Relaxed structures: Pt5S7Se3

The S and Se atoms of Pt5S7Se3 were arranged in different patterns on the sites that they share. All patterns used one cell of 15 atoms with 10 of these sites, and the atoms and the lattice relaxed.

Pt5S7Se3 (P3m1), P3m1 order with 20% unlike pairs, relaxed in rev-vdW-DF2 (VASP):
{"group": "P3m1", "cell": {"a": 3.641, "c": 24.629}, "sites": [["Pt", "1b", "1/3", "2/3", 0.0083], ["Pt", "1b", "1/3", "2/3", 0.2004], ["Pt", "1b", "1/3", "2/3", 0.3924], ["Pt", "1b", "1/3", "2/3", 0.5978], ["Pt", "1b", "1/3", "2/3", 0.803], ["S", "1a", 0, 0, 0.1519], ["S", "1a", 0, 0, 0.3439], ["S", "1a", 0, 0, 0.7543], ["S", "1c", "2/3", "1/3", 0.0575], ["S", "1c", "2/3", "1/3", 0.2488], ["S", "1c", "2/3", "1/3", 0.441], ["S", "1c", "2/3", "1/3", 0.8516], ["Se", "1a", 0, 0, 0.5422], ["Se", "1a", 0, 0, 0.9535], ["Se", "1c", "2/3", "1/3", 0.6534]]}

Pt5S7Se3 (P3m1), P3m1 order with 30% unlike pairs, relaxed in rev-vdW-DF2 (VASP):
{"group": "P3m1", "cell": {"a": 3.643, "c": 24.547}, "sites": [["Pt", "1b", "1/3", "2/3", 0.0117], ["Pt", "1b", "1/3", "2/3", 0.2036], ["Pt", "1b", "1/3", "2/3", 0.3961], ["Pt", "1b", "1/3", "2/3", 0.6021], ["Pt", "1b", "1/3", "2/3", 0.8072], ["S", "1a", 0, 0, 0.155], ["S", "1a", 0, 0, 0.3474], ["S", "1c", "2/3", "1/3", 0.061], ["S", "1c", "2/3", "1/3", 0.2521], ["S", "1c", "2/3", "1/3", 0.4447], ["S", "1c", "2/3", "1/3", 0.6516], ["S", "1c", "2/3", "1/3", 0.8568], ["Se", "1a", 0, 0, 0.5471], ["Se", "1a", 0, 0, 0.7522], ["Se", "1a", 0, 0, 0.9567]]}

Pt5S7Se3 (P3m1), P3m1 order with 10% unlike pairs, relaxed in rev-vdW-DF2 (VASP):
{"group": "P3m1", "cell": {"a": 3.638, "c": 24.768}, "sites": [["Pt", "1b", "1/3", "2/3", 0.0092], ["Pt", "1b", "1/3", "2/3", 0.2006], ["Pt", "1b", "1/3", "2/3", 0.3921], ["Pt", "1b", "1/3", "2/3", 0.597], ["Pt", "1b", "1/3", "2/3", 0.818], ["S", "1a", 0, 0, 0.1524], ["S", "1a", 0, 0, 0.3438], ["S", "1a", 0, 0, 0.961], ["S", "1c", "2/3", "1/3", 0.0574], ["S", "1c", "2/3", "1/3", 0.2488], ["S", "1c", "2/3", "1/3", 0.4405], ["S", "1c", "2/3", "1/3", 0.867], ["Se", "1a", 0, 0, 0.5417], ["Se", "1a", 0, 0, 0.7632], ["Se", "1c", "2/3", "1/3", 0.6526]]}
